Relaxed structures: WMoS2Te2

In WMoS2Te2, one S atom in 8 (next to 3 Mo) was replaced by N, Br or Bi. All runs used one cell of 24 atoms, in which the atoms and the lattice relaxed.

N substituting for S (next to 3 Mo) in WMoS2Te2 (R3m), 1 in 8, spin-polarized, relaxed in r2SCAN+rVV10:
{"group": "R3m", "cell": {"a": 6.681, "c": 40.101}, "sites": [["Mo", "3a", 0, 0, 0.9882], ["Mo", "9b", 0.1787, 0.3574, 0.3222], ["N", "3a", 0, 0, 0.634], ["S", "3a", 0, 0, 0.2135], ["S", "9b", 0.0001, 0.5, 0.2138], ["S", "9b", 0.169, 0.3379, 0.9527], ["Te", "3a", 0, 0, 0.1294], ["Te", "3a", 0, 0, 0.7078], ["Te", "9b", 0.0006, 0.5003, 0.1296], ["Te", "9b", 0.1672, 0.3343, 0.0353], ["W", "3a", 0, 0, 0.5103], ["W", "9b", 0, 0.5, 0.5102]]}

N substituting for S (next to 3 Mo) in WMoS2Te2 (R3m), 1 in 8, spin-polarized, relaxed in rVV10:
{"group": "R3m", "cell": {"a": 6.785, "c": 40.082}, "sites": [["Mo", "3a", 0, 0, 0.0121], ["Mo", "9b", 0.0238, 0.5119, 0.0114], ["N", "3a", 0, 0, 0.3663], ["S", "3a", 0, 0, 0.7858], ["S", "9b", 0, 0.5, 0.7856], ["S", "9b", 0.004, 0.502, 0.3812], ["Te", "3a", 0, 0, 0.2915], ["Te", "3a", 0, 0, 0.8713], ["Te", "9b", 0.0011, 0.5006, 0.2975], ["Te", "9b", 0.1671, 0.3341, 0.2044], ["W", "3a", 0, 0, 0.4894], ["W", "9b", 0.1667, 0.3334, 0.8229]]}

Br substituting for S (next to 3 Mo) in WMoS2Te2 (R3m), 1 in 8, relaxed in r2SCAN+rVV10:
{"group": "R3m", "cell": {"a": 6.727, "c": 40.508}, "sites": [["Br", "3a", 0, 0, 0.3829], ["Mo", "3a", 0, 0, 0.0079], ["Mo", "9b", 0.175, 0.3501, 0.3419], ["S", "3a", 0, 0, 0.7876], ["S", "9b", 0.0006, 0.5003, 0.7877], ["S", "9b", 0.1676, 0.3352, 0.7112], ["Te", "3a", 0, 0, 0.2973], ["Te", "3a", 0, 0, 0.8707], ["Te", "9b", 0.0002, 0.5001, 0.8706], ["Te", "9b", 0.1676, 0.3351, 0.6274], ["W", "3a", 0, 0, 0.4906], ["W", "9b", 0.0002, 0.5001, 0.4906]]}

Br substituting for S (next to 3 Mo) in WMoS2Te2 (R3m), 1 in 8, relaxed in rVV10:
{"group": "R3m", "cell": {"a": 6.834, "c": 40.475}, "sites": [["Br", "3a", 0, 0, 0.6163], ["Mo", "3a", 0, 0, 0.9918], ["Mo", "9b", 0.0172, 0.5086, 0.9911], ["S", "3a", 0, 0, 0.2132], ["S", "9b", 0.0018, 0.5009, 0.6215], ["S", "9b", 0.167, 0.3341, 0.5463], ["Te", "3a", 0, 0, 0.1287], ["Te", "3a", 0, 0, 0.7032], ["Te", "9b", 0.0014, 0.5007, 0.7066], ["Te", "9b", 0.1668, 0.3336, 0.4621], ["W", "3a", 0, 0, 0.5097], ["W", "9b", 0.1668, 0.3336, 0.843]]}

Bi substituting for S (next to 3 Mo) in WMoS2Te2 (R3m), 1 in 8, spin-polarized, relaxed in r2SCAN+rVV10:
{"group": "R3m", "cell": {"a": 6.754, "c": 40.817}, "sites": [["Bi", "3a", 0, 0, 0.3889], ["Mo", "3a", 0, 0, 0.0065], ["Mo", "9b", 0.1718, 0.3436, 0.3398], ["S", "3a", 0, 0, 0.7889], ["S", "9b", 0.1667, 0.3333, 0.1227], ["S", "9b", 0.1674, 0.3348, 0.7085], ["Te", "3a", 0, 0, 0.2964], ["Te", "3a", 0, 0, 0.8712], ["Te", "9b", 0.0005, 0.5003, 0.8713], ["Te", "9b", 0.1677, 0.3353, 0.6264], ["W", "3a", 0, 0, 0.4919], ["W", "9b", 0.0004, 0.5002, 0.4917]]}

Bi substituting for S (next to 3 Mo) in WMoS2Te2 (R3m), 1 in 8, spin-polarized, relaxed in rVV10:
{"group": "R3m", "cell": {"a": 6.862, "c": 40.878}, "sites": [["Bi", "3a", 0, 0, 0.6104], ["Mo", "3a", 0, 0, 0.9933], ["Mo", "9b", 0.011, 0.5055, 0.9935], ["S", "3a", 0, 0, 0.2115], ["S", "9b", 0, 0.5, 0.211], ["S", "9b", 0.0016, 0.5008, 0.6245], ["Te", "3a", 0, 0, 0.1281], ["Te", "3a", 0, 0, 0.7041], ["Te", "9b", 0.0022, 0.5011, 0.7077], ["Te", "9b", 0.167, 0.3341, 0.4613], ["W", "3a", 0, 0, 0.508], ["W", "9b", 0.1669, 0.3338, 0.8417]]}
